Relaxed structures: WO3

Hydrostatic pressure was applied to WO3. The atoms and the lattice relaxed at each pressure.

WO3 (Pm-3m), relaxed in HSE06 (VASP):
{"group": "Pm-3m", "cell": {"a": 3.79}, "sites": [["O", "3d", 0, 0, 0.5], ["W", "1a", 0, 0, 0]]}

WO3 (Pm-3m), relaxed in MS-B86bl (VASP):
{"group": "Pm-3m", "cell": {"a": 3.825}, "sites": [["O", "3d", 0, 0, 0.5], ["W", "1a", 0, 0, 0]]}

WO3 (Pm-3m), at 5 GPa, relaxed in HSE06 (VASP):
{"group": "Pm-3m", "cell": {"a": 3.767}, "sites": [["O", "3d", 0, 0, 0.5], ["W", "1a", 0, 0, 0]]}

WO3 (Pm-3m), at 5 GPa, relaxed in PBEsol (ABINIT):
{"group": "Pm-3m", "cell": {"a": 3.771}, "sites": [["O", "3d", 0, 0, 0.5], ["W", "1a", 0, 0, 0]]}

WO3 (Pm-3m), at 5 GPa, relaxed in r2SCAN (VASP):
{"group": "Pm-3m", "cell": {"a": 3.784}, "sites": [["O", "3d", 0, 0, 0.5], ["W", "1a", 0, 0, 0]]}

WO3 (Pm-3m), at 5 GPa, relaxed in LDA (Quantum ESPRESSO):
{"group": "Pm-3m", "cell": {"a": 3.765}, "sites": [["O", "3d", 0, 0, 0.5], ["W", "1a", 0, 0, 0]]}

WO3 (Pm-3m), at 5 GPa, relaxed in MS-B86bl (VASP):
{"group": "Pm-3m", "cell": {"a": 3.8}, "sites": [["O", "3d", 0, 0, 0.5], ["W", "1a", 0, 0, 0]]}

WO3 (Pm-3m), at 10 GPa, relaxed in HSE06 (VASP):
{"group": "Pm-3m", "cell": {"a": 3.746}, "sites": [["O", "3d", 0, 0, 0.5], ["W", "1a", 0, 0, 0]]}

WO3 (Pm-3m), at 10 GPa, relaxed in PBEsol (ABINIT):
{"group": "Pm-3m", "cell": {"a": 3.749}, "sites": [["O", "3d", 0, 0, 0.5], ["W", "1a", 0, 0, 0]]}

WO3 (Pm-3m), at 10 GPa, relaxed in r2SCAN (VASP):
{"group": "Pm-3m", "cell": {"a": 3.762}, "sites": [["O", "3d", 0, 0, 0.5], ["W", "1a", 0, 0, 0]]}

WO3 (Pm-3m), at 10 GPa, relaxed in LDA (Quantum ESPRESSO):
{"group": "Pm-3m", "cell": {"a": 3.743}, "sites": [["O", "3d", 0, 0, 0.5], ["W", "1a", 0, 0, 0]]}

WO3 (Pm-3m), at 10 GPa, relaxed in MS-B86bl (VASP):
{"group": "Pm-3m", "cell": {"a": 3.777}, "sites": [["O", "3d", 0, 0, 0.5], ["W", "1a", 0, 0, 0]]}

WO3 (Pm-3m), at 20 GPa, relaxed in HSE06 (VASP):
{"group": "Pm-3m", "cell": {"a": 3.709}, "sites": [["O", "3d", 0, 0, 0.5], ["W", "1a", 0, 0, 0]]}

WO3 (Pm-3m), at 20 GPa, relaxed in PBEsol (ABINIT):
{"group": "Pm-3m", "cell": {"a": 3.709}, "sites": [["O", "3d", 0, 0, 0.5], ["W", "1a", 0, 0, 0]]}

WO3 (Pm-3m), at 20 GPa, relaxed in r2SCAN (VASP):
{"group": "Pm-3m", "cell": {"a": 3.723}, "sites": [["O", "3d", 0, 0, 0.5], ["W", "1a", 0, 0, 0]]}

WO3 (Pm-3m), at 20 GPa, relaxed in LDA (Quantum ESPRESSO):
{"group": "Pm-3m", "cell": {"a": 3.705}, "sites": [["O", "3d", 0, 0, 0.5], ["W", "1a", 0, 0, 0]]}

WO3 (Pm-3m), at 20 GPa, relaxed in MS-B86bl (VASP):
{"group": "Pm-3m", "cell": {"a": 3.736}, "sites": [["O", "3d", 0, 0, 0.5], ["W", "1a", 0, 0, 0]]}
